Relaxed structures: C26H12F2N2O4

Hydrostatic pressure was applied to C26H12F2N2O4. The atoms and the lattice relaxed at each pressure.

C26H12F2N2O4 (P21/c), relaxed in r2SCAN+D3(BJ) (our DFT code) (doubtful: two programs disagree under rVV10):
{"group": "P2_1/c", "cell": {"a": 15.778, "b": 8.488, "c": 6.983, "beta": 98.38}, "sites": [["C", "4e", 0.0658, 0.5658, 0.8481], ["C", "4e", 0.0973, 0.7026, 0.9399], ["C", "4e", 0.1083, 0.0769, 0.3716], ["C", "4e", 0.1755, 0.6961, 0.06], ["C", "4e", 0.186, 0.0822, 0.4933], ["C", "4e", 0.2188, 0.5541, 0.0854], ["C", "4e", 0.3003, 0.0154, 0.8956], ["C", "4e", 0.3719, 0.6035, 0.1365], ["C", "4e", 0.3848, 0.0357, 0.0151], ["C", "4e", 0.3902, 0.1023, 0.1969], ["C", "4e", 0.4555, 0.5806, 0.2584], ["C", "4e", 0.4596, 0.5113, 0.4427], ["C", "4e", 0.4701, 0.1248, 0.3099], ["F", "4e", 0.0096, 0.0715, 0.7714], ["H", "4e", 0.0625, 0.6878, 0.4153], ["H", "4e", 0.0817, 0.1815, 0.2976], ["H", "4e", 0.2025, 0.6988, 0.6322], ["H", "4e", 0.2198, 0.193, 0.5171], ["H", "4e", 0.3316, 0.1342, 0.2509], ["H", "4e", 0.4751, 0.1754, 0.4532], ["N", "4e", 0.3002, 0.5457, 0.2093], ["O", "4e", 0.2337, 0.0527, 0.9518], ["O", "4e", 0.3647, 0.665, 0.9773]]}

C26H12F2N2O4 (P21/c), relaxed in rVV10 (VASP) (doubtful: two programs disagree under rVV10):
{"group": "P2_1/c", "cell": {"a": 15.736, "b": 8.434, "c": 6.901, "beta": 97.8}, "sites": [["C", "4e", 0.0632, 0.564, 0.8432], ["C", "4e", 0.0942, 0.7029, 0.9358], ["C", "4e", 0.1059, 0.0803, 0.3658], ["C", "4e", 0.1728, 0.6967, 0.0573], ["C", "4e", 0.1839, 0.0854, 0.4894], ["C", "4e", 0.2166, 0.5528, 0.0826], ["C", "4e", 0.2989, 0.0156, 0.8981], ["C", "4e", 0.371, 0.6034, 0.1323], ["C", "4e", 0.3837, 0.0365, 0.0176], ["C", "4e", 0.3893, 0.1044, 0.2026], ["C", "4e", 0.4551, 0.5816, 0.2548], ["C", "4e", 0.4593, 0.5112, 0.4425], ["C", "4e", 0.4698, 0.1269, 0.3159], ["F", "4e", 0.0141, 0.0696, 0.78], ["H", "4e", 0.0592, 0.686, 0.4119], ["H", "4e", 0.0795, 0.1865, 0.2911], ["H", "4e", 0.1998, 0.6966, 0.6297], ["H", "4e", 0.2178, 0.1979, 0.5133], ["H", "4e", 0.3302, 0.137, 0.2588], ["H", "4e", 0.4747, 0.1777, 0.4618], ["N", "4e", 0.2986, 0.5447, 0.2075], ["O", "4e", 0.2311, 0.0519, 0.9584], ["O", "4e", 0.364, 0.6659, 0.9685]]}

C26H12F2N2O4 (P21/c), relaxed in r2SCAN+D3(BJ)-ATM (our DFT code):
{"group": "P2_1/c", "cell": {"a": 15.827, "b": 8.477, "c": 7.063, "beta": 98.62}, "sites": [["C", "4e", 0.0669, 0.567, 0.8511], ["C", "4e", 0.0983, 0.7038, 0.9423], ["C", "4e", 0.1091, 0.076, 0.3745], ["C", "4e", 0.1762, 0.6972, 0.0622], ["C", "4e", 0.1866, 0.0815, 0.4957], ["C", "4e", 0.2194, 0.5549, 0.0873], ["C", "4e", 0.3007, 0.0148, 0.8949], ["C", "4e", 0.3723, 0.6028, 0.1387], ["C", "4e", 0.385, 0.035, 0.014], ["C", "4e", 0.3903, 0.1007, 0.1944], ["C", "4e", 0.4557, 0.5799, 0.2603], ["C", "4e", 0.4597, 0.5112, 0.4429], ["C", "4e", 0.47, 0.1231, 0.307], ["F", "4e", 0.0083, 0.0732, 0.7678], ["H", "4e", 0.0637, 0.6863, 0.4176], ["H", "4e", 0.0824, 0.1806, 0.301], ["H", "4e", 0.2032, 0.6978, 0.6343], ["H", "4e", 0.2203, 0.1925, 0.5191], ["H", "4e", 0.3318, 0.132, 0.2475], ["H", "4e", 0.4749, 0.1731, 0.4491], ["N", "4e", 0.3006, 0.5462, 0.2106], ["O", "4e", 0.2343, 0.0521, 0.9497], ["O", "4e", 0.3654, 0.6636, 0.9807]]}

C26H12F2N2O4 (P21/c), at 0.5 GPa, relaxed in HSE06+D3 (VASP):
{"group": "P2_1/c", "cell": {"a": 15.609, "b": 8.544, "c": 6.892, "beta": 97.89}, "sites": [["C", "4e", 0.0649, 0.5573, 0.8391], ["C", "4e", 0.0961, 0.6945, 0.928], ["C", "4e", 0.1072, 0.0842, 0.3694], ["C", "4e", 0.1741, 0.6899, 0.0511], ["C", "4e", 0.1844, 0.0875, 0.4947], ["C", "4e", 0.2173, 0.5492, 0.0833], ["C", "4e", 0.2989, 0.0167, 0.8969], ["C", "4e", 0.3707, 0.6023, 0.1357], ["C", "4e", 0.384, 0.0369, 0.0167], ["C", "4e", 0.3895, 0.1041, 0.1994], ["C", "4e", 0.4552, 0.5809, 0.2576], ["C", "4e", 0.4594, 0.511, 0.443], ["C", "4e", 0.4702, 0.1265, 0.312], ["F", "4e", 0.0105, 0.0619, 0.7846], ["H", "4e", 0.0616, 0.6965, 0.3993], ["H", "4e", 0.0809, 0.1898, 0.2983], ["H", "4e", 0.201, 0.7042, 0.6202], ["H", "4e", 0.2178, 0.1978, 0.5236], ["H", "4e", 0.3304, 0.1373, 0.2546], ["H", "4e", 0.4751, 0.1777, 0.4565], ["N", "4e", 0.2987, 0.5431, 0.2089], ["O", "4e", 0.2318, 0.0537, 0.9558], ["O", "4e", 0.3638, 0.6644, 0.975]]}

C26H12F2N2O4 (P21/c), at 0.5 GPa, relaxed in r2SCAN+D3(BJ) (our DFT code):
{"group": "P2_1/c", "cell": {"a": 15.514, "b": 8.51, "c": 6.788, "beta": 97.09}, "sites": [["C", "4e", 0.0634, 0.5581, 0.8394], ["C", "4e", 0.0946, 0.6962, 0.9287], ["C", "4e", 0.1059, 0.0841, 0.3691], ["C", "4e", 0.1731, 0.6919, 0.0514], ["C", "4e", 0.1835, 0.0874, 0.4945], ["C", "4e", 0.2165, 0.5503, 0.0829], ["C", "4e", 0.2978, 0.0164, 0.9001], ["C", "4e", 0.3709, 0.6048, 0.1327], ["C", "4e", 0.3831, 0.0372, 0.0193], ["C", "4e", 0.3883, 0.106, 0.2047], ["C", "4e", 0.4554, 0.5826, 0.255], ["C", "4e", 0.4592, 0.5112, 0.4429], ["C", "4e", 0.4692, 0.1287, 0.3172], ["F", "4e", 0.0121, 0.0623, 0.7835], ["H", "4e", 0.0599, 0.6945, 0.4002], ["H", "4e", 0.0795, 0.19, 0.2976], ["H", "4e", 0.2002, 0.7018, 0.6207], ["H", "4e", 0.2171, 0.198, 0.5237], ["H", "4e", 0.3287, 0.1391, 0.2618], ["H", "4e", 0.474, 0.1806, 0.4635], ["N", "4e", 0.2983, 0.5439, 0.2085], ["O", "4e", 0.2299, 0.0527, 0.9604], ["O", "4e", 0.364, 0.6683, 0.9706]]}

C26H12F2N2O4 (P21/c), at 0.5 GPa, relaxed in r2SCAN+D3(BJ)-ATM (our DFT code):
{"group": "P2_1/c", "cell": {"a": 15.52, "b": 8.515, "c": 6.851, "beta": 97.22}, "sites": [["C", "4e", 0.0639, 0.5588, 0.841], ["C", "4e", 0.095, 0.6968, 0.9301], ["C", "4e", 0.1066, 0.0833, 0.3701], ["C", "4e", 0.1734, 0.6925, 0.0524], ["C", "4e", 0.1842, 0.0865, 0.495], ["C", "4e", 0.2169, 0.5512, 0.0834], ["C", "4e", 0.2978, 0.0159, 0.8984], ["C", "4e", 0.3715, 0.6046, 0.1343], ["C", "4e", 0.383, 0.0367, 0.0176], ["C", "4e", 0.3878, 0.1048, 0.2016], ["C", "4e", 0.4558, 0.5821, 0.2564], ["C", "4e", 0.4593, 0.5112, 0.4428], ["C", "4e", 0.4685, 0.1275, 0.3143], ["F", "4e", 0.0114, 0.0629, 0.7812], ["H", "4e", 0.0601, 0.6941, 0.4017], ["H", "4e", 0.0803, 0.1891, 0.2986], ["H", "4e", 0.2003, 0.7014, 0.6219], ["H", "4e", 0.218, 0.1969, 0.5235], ["H", "4e", 0.3281, 0.1375, 0.2576], ["H", "4e", 0.473, 0.179, 0.4595], ["N", "4e", 0.2986, 0.5447, 0.2088], ["O", "4e", 0.2299, 0.0526, 0.957], ["O", "4e", 0.3649, 0.6674, 0.9734]]}

C26H12F2N2O4 (P21/c), at 1 GPa, relaxed in HSE06+D3 (VASP):
{"group": "P2_1/c", "cell": {"a": 15.398, "b": 8.526, "c": 6.782, "beta": 96.87}, "sites": [["C", "4e", 0.0633, 0.5545, 0.8353], ["C", "4e", 0.0942, 0.6924, 0.9242], ["C", "4e", 0.1063, 0.0869, 0.3666], ["C", "4e", 0.1725, 0.6889, 0.0479], ["C", "4e", 0.1836, 0.0893, 0.4935], ["C", "4e", 0.2162, 0.5482, 0.0816], ["C", "4e", 0.2971, 0.0169, 0.8986], ["C", "4e", 0.3709, 0.6037, 0.1336], ["C", "4e", 0.3825, 0.0374, 0.0186], ["C", "4e", 0.3872, 0.1061, 0.203], ["C", "4e", 0.4558, 0.5822, 0.2556], ["C", "4e", 0.4592, 0.5111, 0.443], ["C", "4e", 0.4684, 0.1288, 0.3158], ["F", "4e", 0.0122, 0.0584, 0.7889], ["H", "4e", 0.0593, 0.6986, 0.395], ["H", "4e", 0.0804, 0.1932, 0.2955], ["H", "4e", 0.1993, 0.7045, 0.6166], ["H", "4e", 0.2172, 0.1997, 0.524], ["H", "4e", 0.3271, 0.1398, 0.2598], ["H", "4e", 0.4728, 0.1808, 0.4619], ["N", "4e", 0.2979, 0.5429, 0.208], ["O", "4e", 0.2287, 0.0534, 0.9594], ["O", "4e", 0.3645, 0.6669, 0.9712]]}

C26H12F2N2O4 (P21/c), at 1 GPa, relaxed in rVV10 (our DFT code):
{"group": "P2_1/c", "cell": {"a": 15.369, "b": 8.485, "c": 6.702, "beta": 95.93}, "sites": [["C", "4e", 0.0612, 0.5543, 0.833], ["C", "4e", 0.092, 0.6943, 0.922], ["C", "4e", 0.104, 0.0892, 0.365], ["C", "4e", 0.1706, 0.691, 0.0464], ["C", "4e", 0.1815, 0.0915, 0.4931], ["C", "4e", 0.2143, 0.5483, 0.0807], ["C", "4e", 0.2953, 0.0165, 0.9038], ["C", "4e", 0.3706, 0.6052, 0.1294], ["C", "4e", 0.3813, 0.038, 0.0224], ["C", "4e", 0.3859, 0.1081, 0.2105], ["C", "4e", 0.4557, 0.5836, 0.2518], ["C", "4e", 0.4588, 0.5113, 0.4428], ["C", "4e", 0.4674, 0.131, 0.3228], ["F", "4e", 0.0152, 0.0583, 0.7931], ["H", "4e", 0.0571, 0.6954, 0.3926], ["H", "4e", 0.0779, 0.1967, 0.2938], ["H", "4e", 0.1977, 0.7011, 0.6147], ["H", "4e", 0.215, 0.2032, 0.5247], ["H", "4e", 0.3253, 0.1421, 0.2703], ["H", "4e", 0.4717, 0.1831, 0.4717], ["N", "4e", 0.2966, 0.5428, 0.2075], ["O", "4e", 0.2258, 0.0511, 0.9688], ["O", "4e", 0.364, 0.6694, 0.9636]]}

C26H12F2N2O4 (P21/c), at 1 GPa, relaxed in r2SCAN+D3(BJ) (our DFT code):
{"group": "P2_1/c", "cell": {"a": 15.304, "b": 8.497, "c": 6.683, "beta": 96.16}, "sites": [["C", "4e", 0.0617, 0.5548, 0.8344], ["C", "4e", 0.0924, 0.6935, 0.9239], ["C", "4e", 0.1048, 0.0873, 0.3654], ["C", "4e", 0.1713, 0.6904, 0.0473], ["C", "4e", 0.1825, 0.0895, 0.4926], ["C", "4e", 0.2152, 0.5491, 0.0805], ["C", "4e", 0.2958, 0.0167, 0.9013], ["C", "4e", 0.371, 0.6059, 0.1302], ["C", "4e", 0.3816, 0.0379, 0.0209], ["C", "4e", 0.3859, 0.1079, 0.2081], ["C", "4e", 0.456, 0.5836, 0.2528], ["C", "4e", 0.4589, 0.5113, 0.4427], ["C", "4e", 0.4674, 0.1308, 0.3209], ["F", "4e", 0.0141, 0.0582, 0.7895], ["H", "4e", 0.0572, 0.6973, 0.3949], ["H", "4e", 0.0789, 0.1939, 0.2937], ["H", "4e", 0.1982, 0.7027, 0.6162], ["H", "4e", 0.2165, 0.2, 0.5236], ["H", "4e", 0.3253, 0.1416, 0.2665], ["H", "4e", 0.4717, 0.1832, 0.469], ["N", "4e", 0.2973, 0.5435, 0.2071], ["O", "4e", 0.2267, 0.0525, 0.9635], ["O", "4e", 0.3645, 0.6703, 0.9664]]}

C26H12F2N2O4 (P21/c), at 2 GPa, relaxed in HSE06+D3 (VASP) (doubtful: two programs disagree under rVV10):
{"group": "P2_1/c", "cell": {"a": 15.17, "b": 8.469, "c": 6.611, "beta": 95.78}, "sites": [["C", "4e", 0.0606, 0.5529, 0.8302], ["C", "4e", 0.0912, 0.6917, 0.9208], ["C", "4e", 0.1044, 0.089, 0.3607], ["C", "4e", 0.1702, 0.6889, 0.0447], ["C", "4e", 0.1821, 0.091, 0.4891], ["C", "4e", 0.2146, 0.5476, 0.0783], ["C", "4e", 0.2949, 0.0171, 0.9011], ["C", "4e", 0.3706, 0.6057, 0.129], ["C", "4e", 0.3809, 0.0387, 0.0215], ["C", "4e", 0.385, 0.1095, 0.2092], ["C", "4e", 0.4561, 0.584, 0.2516], ["C", "4e", 0.4589, 0.5111, 0.4426], ["C", "4e", 0.4669, 0.1322, 0.3226], ["F", "4e", 0.0158, 0.0563, 0.7943], ["H", "4e", 0.0556, 0.6989, 0.3928], ["H", "4e", 0.0791, 0.1961, 0.288], ["H", "4e", 0.1971, 0.7038, 0.6139], ["H", "4e", 0.216, 0.2019, 0.5203], ["H", "4e", 0.3239, 0.1443, 0.2682], ["H", "4e", 0.4709, 0.1853, 0.4718], ["N", "4e", 0.2966, 0.5425, 0.2058], ["O", "4e", 0.2252, 0.0534, 0.9648], ["O", "4e", 0.3644, 0.6702, 0.9634]]}

C26H12F2N2O4 (P21/c), at 2 GPa, relaxed in rVV10 (our DFT code) (doubtful: two programs disagree under rVV10):
{"group": "P2_1/c", "cell": {"a": 15.144, "b": 8.446, "c": 6.564, "beta": 95.04}, "sites": [["C", "4e", 0.0586, 0.5527, 0.8272], ["C", "4e", 0.0889, 0.6931, 0.919], ["C", "4e", 0.1026, 0.0908, 0.3571], ["C", "4e", 0.1684, 0.6902, 0.0435], ["C", "4e", 0.1805, 0.0928, 0.487], ["C", "4e", 0.2128, 0.5473, 0.0769], ["C", "4e", 0.2933, 0.017, 0.9048], ["C", "4e", 0.3707, 0.6067, 0.1251], ["C", "4e", 0.3797, 0.0393, 0.024], ["C", "4e", 0.3835, 0.1113, 0.2147], ["C", "4e", 0.4562, 0.5849, 0.2485], ["C", "4e", 0.4585, 0.5111, 0.4424], ["C", "4e", 0.4657, 0.1338, 0.328], ["F", "4e", 0.0188, 0.0563, 0.799], ["H", "4e", 0.053, 0.6965, 0.3918], ["H", "4e", 0.0774, 0.1987, 0.2832], ["H", "4e", 0.1953, 0.7014, 0.6129], ["H", "4e", 0.2145, 0.2048, 0.5186], ["H", "4e", 0.3218, 0.1464, 0.2755], ["H", "4e", 0.4694, 0.1866, 0.4794], ["N", "4e", 0.2956, 0.5422, 0.2048], ["O", "4e", 0.2223, 0.0514, 0.971], ["O", "4e", 0.3645, 0.6722, 0.9568]]}

C26H12F2N2O4 (P21/c), at 2 GPa, relaxed in r2SCAN+D3(BJ) (our DFT code) (doubtful: two programs disagree under rVV10):
{"group": "P2_1/c", "cell": {"a": 15.098, "b": 8.447, "c": 6.525, "beta": 95.26}, "sites": [["C", "4e", 0.0589, 0.5529, 0.8284], ["C", "4e", 0.0894, 0.6924, 0.92], ["C", "4e", 0.1029, 0.0896, 0.3586], ["C", "4e", 0.1691, 0.6898, 0.0436], ["C", "4e", 0.1809, 0.0915, 0.4878], ["C", "4e", 0.2135, 0.5479, 0.0767], ["C", "4e", 0.2938, 0.0173, 0.9034], ["C", "4e", 0.3705, 0.6071, 0.1254], ["C", "4e", 0.3802, 0.0393, 0.0234], ["C", "4e", 0.3841, 0.1111, 0.2138], ["C", "4e", 0.4561, 0.585, 0.2488], ["C", "4e", 0.4586, 0.5112, 0.4423], ["C", "4e", 0.4662, 0.1338, 0.3275], ["F", "4e", 0.0176, 0.0561, 0.796], ["H", "4e", 0.0537, 0.6981, 0.3921], ["H", "4e", 0.0776, 0.1969, 0.2852], ["H", "4e", 0.1961, 0.7026, 0.6132], ["H", "4e", 0.2152, 0.2025, 0.5197], ["H", "4e", 0.3226, 0.146, 0.2741], ["H", "4e", 0.4703, 0.1869, 0.4786], ["N", "4e", 0.2961, 0.5426, 0.2045], ["O", "4e", 0.2235, 0.0528, 0.9684], ["O", "4e", 0.3641, 0.6727, 0.9585]]}

C26H12F2N2O4 (P21/c), at 2 GPa, relaxed in r2SCAN+D3(BJ)-ATM (our DFT code):
{"group": "P2_1/c", "cell": {"a": 15.105, "b": 8.454, "c": 6.56, "beta": 95.3}, "sites": [["C", "4e", 0.0595, 0.5532, 0.8294], ["C", "4e", 0.0899, 0.6926, 0.9204], ["C", "4e", 0.1034, 0.0892, 0.36], ["C", "4e", 0.1694, 0.6902, 0.044], ["C", "4e", 0.1814, 0.0909, 0.4887], ["C", "4e", 0.2138, 0.5484, 0.0774], ["C", "4e", 0.2939, 0.017, 0.9029], ["C", "4e", 0.3709, 0.6069, 0.1264], ["C", "4e", 0.3801, 0.039, 0.0226], ["C", "4e", 0.3839, 0.1105, 0.2123], ["C", "4e", 0.4564, 0.5847, 0.2496], ["C", "4e", 0.4587, 0.5113, 0.4424], ["C", "4e", 0.4658, 0.1331, 0.326], ["F", "4e", 0.0169, 0.0562, 0.7949], ["H", "4e", 0.0541, 0.698, 0.3921], ["H", "4e", 0.0781, 0.1964, 0.2871], ["H", "4e", 0.1963, 0.7022, 0.6132], ["H", "4e", 0.2156, 0.2017, 0.5206], ["H", "4e", 0.3223, 0.1452, 0.272], ["H", "4e", 0.4697, 0.1861, 0.4763], ["N", "4e", 0.2963, 0.5431, 0.2051], ["O", "4e", 0.2236, 0.0529, 0.967], ["O", "4e", 0.3646, 0.672, 0.9601]]}
